Relaxed structures: SrBiO2Br

In SrBiO2Br, a fraction x of the Br atoms was replaced by Cl. Every composition used one cell of 10 atoms with 2 of these sites, and the atoms and the lattice relaxed.

SrBiO2Cl (Cmcm), relaxed in PBE (VASP):
{"group": "Cmcm", "cell": {"a": 5.794, "b": 12.736, "c": 5.675}, "sites": [["Bi", "4c", 0, 0.4192, 0.75], ["Cl", "4c", 0, 0.2433, 0.25], ["O", "8e", 0.2346, 0.5, 0], ["Sr", "4c", 0, 0.1075, 0.75]]}
